Relaxed structures: Cd5Zn3S4Se4

The amount of Ga in Cd5Zn3S4Se4 was varied, by putting it in place of one Cd atom (site 1 of 5) in cells of 32 and 16 atoms. In each cell the atoms and the lattice relaxed.

Cd5Zn3S4Se4 (Cm), relaxed in PBEsol (VASP):
{"group": "Cm", "cell": {"a": 26.978, "b": 4.076, "c": 7.082, "beta": 95.11}, "sites": [["Cd", "2a", 0.0025, 0, 0.0114], ["Cd", "2a", 0.0103, 0.5, 0.4937], ["Cd", "2a", 0.2451, 0, 0.7465], ["Cd", "2a", 0.3745, 0.5, 0.6086], ["Cd", "2a", 0.3747, 0, 0.1393], ["S", "2a", 0.0969, 0, 0.0355], ["S", "2a", 0.1038, 0.5, 0.5331], ["S", "2a", 0.3357, 0.5, 0.2743], ["S", "2a", 0.4685, 0, 0.1624], ["Se", "2a", 0.2117, 0.5, 0.9233], ["Se", "2a", 0.2167, 0, 0.386], ["Se", "2a", 0.3417, 0, 0.7836], ["Se", "2a", 0.4715, 0.5, 0.6532], ["Zn", "2a", 0.1213, 0.5, 0.8804], ["Zn", "2a", 0.1256, 0, 0.3697], ["Zn", "2a", 0.2492, 0.5, 0.2489]]}

Cd5Zn3S4Se4 (Cm), relaxed in PBEsol+D3 (SIESTA):
{"group": "Cm", "cell": {"a": 26.657, "b": 4.022, "c": 6.986, "beta": 95.17}, "sites": [["Cd", "2a", 0.002, 0, 0.0063], ["Cd", "2a", 0.0116, 0.5, 0.4919], ["Cd", "2a", 0.2437, 0, 0.7477], ["Cd", "2a", 0.374, 0.5, 0.6124], ["Cd", "2a", 0.3759, 0, 0.1413], ["S", "2a", 0.0964, 0, 0.0345], ["S", "2a", 0.1049, 0.5, 0.5333], ["S", "2a", 0.3369, 0.5, 0.2756], ["S", "2a", 0.4693, 0, 0.1607], ["Se", "2a", 0.2108, 0.5, 0.9268], ["Se", "2a", 0.2168, 0, 0.3856], ["Se", "2a", 0.3408, 0, 0.7869], ["Se", "2a", 0.4712, 0.5, 0.6478], ["Zn", "2a", 0.1199, 0.5, 0.8799], ["Zn", "2a", 0.125, 0, 0.3679], ["Zn", "2a", 0.2508, 0.5, 0.2516]]}

Ga substituting for Cd (site 1 of 5) in Cd5Zn3S4Se4 (Cm), 10% Ga, relaxed in r2SCAN (VASP):
32
Lattice="0.0015 8.2142 -0.001 0.6298 -4.1061 -7.1077 -13.5356 -2.0561 0.0022" pbc="T T T"
Cd -12.832 -2.064 -7.033
Ga -12.806 2.041 -7.041
S -10.441 2.055 -6.853
S -10.299 -2.05 -6.832
Cd -2.832 -2.075 -6.138
Cd -2.818 2.069 -6.126
S -0.225 -2.199 -6.037
S -0.216 2.182 -6.031
Zn -6.343 -4.1 -5.344
Zn -6.294 0.011 -5.34
S -3.94 0 -5.161
S -4 4.103 -5.174
Zn -9.722 -2.039 -4.453
Se -7.265 -2.04 -4.362
Zn -9.764 2.062 -4.439
Se -7.3 2.055 -4.378
Cd -12.936 0.007 -3.598
Cd -12.936 4.085 -3.603
S -10.434 0.006 -3.304
S -10.431 4.117 -3.306
Cd -3.132 0.003 -2.769
Cd -3.197 4.091 -2.792
Se -0.581 4.102 -2.467
Se -0.487 -0.003 -2.341
Cd -6.74 -2.051 -1.798
Cd -6.8 2.051 -1.8
Se -4.18 2.04 -1.542
Se -4.131 6.162 -1.537
Zn -10.197 4.077 -0.852
Zn -10.21 0.024 -0.848
Se -7.793 -0.017 -0.537
Se -7.775 4.125 -0.53

Ga substituting for Cd (site 1 of 5) in Cd5Zn3S4Se4 (Cm), 10% Ga, relaxed in PBEsol (VASP):
32
Lattice="0.0016 8.1582 -0.0005 0.6245 -4.0786 -7.0566 -13.4371 -2.0421 0.0006" pbc="T T T"
Cd -12.734 -2.044 -6.979
Ga -12.725 2.035 -6.986
S -10.222 -2.037 -6.797
S -10.365 2.041 -6.808
Cd -2.805 -2.059 -6.092
Cd -2.79 2.056 -6.08
S -0.228 -2.166 -5.98
S -0.218 2.162 -5.974
Zn -6.285 -4.083 -5.301
Zn -6.235 0.002 -5.297
S -3.896 0.001 -5.122
S -3.958 4.075 -5.137
Zn -9.659 -2.038 -4.44
Zn -9.705 2.039 -4.417
Se -7.21 -2.033 -4.333
Se -7.248 2.032 -4.348
Cd -12.838 0.012 -3.565
Cd -12.84 4.06 -3.569
S -10.354 -0.004 -3.29
S -10.352 4.086 -3.29
Cd -3.174 4.062 -2.771
Cd -3.115 0.007 -2.742
Se -0.579 4.078 -2.443
Se -0.492 0.001 -2.331
Cd -6.693 -2.037 -1.788
Cd -6.76 2.039 -1.788
Se -4.158 2.03 -1.526
Se -4.103 6.119 -1.523
Zn -10.145 0.02 -0.858
Zn -10.134 4.061 -0.856
Se -7.737 -0.018 -0.533
Se -7.721 4.099 -0.525

Ga substituting for Cd (site 1 of 5) in Cd5Zn3S4Se4 (Cm), 10% Ga, relaxed in PBEsol+D3 (SIESTA):
32
Lattice="0.0034 8.062 0.0014 0.6206 -4.0319 -6.9664 -13.2873 -2.021 0.0078" pbc="T T T"
Cd -12.604 -2.025 -6.92
Ga -12.58 2 -6.914
S -10.118 -2.012 -6.712
S -10.201 2.017 -6.726
Cd -2.746 -2.028 -5.994
Cd -2.732 2.019 -5.97
S -0.227 -2.11 -5.907
S -0.216 2.096 -5.891
Zn -6.125 0.003 -5.207
Zn -6.158 4.025 -5.21
S -3.871 4.026 -5.053
S -3.832 -0.005 -5.035
Zn -9.561 -2.013 -4.395
Zn -9.592 2.019 -4.383
Se -7.121 -2.012 -4.281
Se -7.15 2.01 -4.284
Cd -12.658 0.012 -3.526
Cd -12.666 4.007 -3.535
S -10.2 0 -3.25
S -10.205 4.038 -3.249
Cd -3.096 -0.006 -2.676
Cd -3.168 4.001 -2.692
Se -0.584 4.03 -2.451
Se -0.497 0.002 -2.366
Cd -6.65 -2.01 -1.759
Cd -6.73 2.014 -1.746
Se -4.149 1.988 -1.475
Se -4.084 6.04 -1.465
Zn -10.065 0.022 -0.85
Zn -10.053 4.018 -0.846
Se -7.672 -0.023 -0.495
Se -7.654 4.056 -0.491

Ga substituting for Cd (site 1 of 5) in Cd5Zn3S4Se4 (Cm), 20% Ga, relaxed in r2SCAN (VASP):
16
Lattice="0 4.239 0 -0.5513 0 6.9558 13.2863 -2.1195 0.127" pbc="T T T"
Ga 0.001 0 0.216
S 2.425 0 0.205
Cd 9.94 0 1.083
S 12.537 0 1.116
Zn 6.512 2.12 1.801
S 8.851 2.12 1.998
Zn 3.112 0 2.55
Se 5.567 0 2.695
Cd -0.042 2.12 3.458
S 2.474 2.12 3.671
Cd 9.632 2.12 4.403
Se 12.254 2.12 4.813
Cd 6.026 0 5.272
Se 8.642 0 5.535
Zn 2.652 2.12 6.089
Se 5.068 2.12 6.476

Ga substituting for Cd (site 1 of 5) in Cd5Zn3S4Se4 (Cm), 20% Ga, relaxed in PBEsol (VASP):
16
Lattice="0 4.1879 0 -0.5693 0 6.9314 13.2418 -2.094 0.0886" pbc="T T T"
Ga 0.02 0 0.192
S 2.433 0 0.202
Cd 9.896 0 1.048
S 12.471 0 1.082
Zn 6.486 2.094 1.788
S 8.811 2.094 1.962
Zn 3.088 0 2.548
Se 5.532 0 2.68
Cd -0.046 2.094 3.437
S 2.452 2.094 3.658
Cd 9.585 2.094 4.347
Se 12.19 2.094 4.744
Cd 5.998 0 5.237
Se 8.596 0 5.488
Zn 2.634 2.094 6.064
Se 5.039 2.094 6.443

Ga substituting for Cd (site 1 of 5) in Cd5Zn3S4Se4 (Cm), 20% Ga, relaxed in PBEsol+D3 (SIESTA):
16
Lattice="0 4.2937 0 -0.3684 0 6.6501 12.8158 -2.1468 0.4335" pbc="T T T"
S 2.357 0 0.195
Ga 12.766 2.147 0.69
Cd 9.639 0 1.27
S 12.151 0 1.343
Zn 6.393 2.147 1.94
S 8.677 2.147 2.1
Zn 3.073 0 2.463
Se 5.499 0 2.712
Cd 0.062 2.147 3.315
S 2.543 2.147 3.502
Cd 9.366 2.147 4.486
Se 11.945 2.147 4.861
Cd 5.819 0 5.263
Se 8.409 0 5.495
Zn 2.593 2.147 5.87
Se 4.972 2.147 6.392
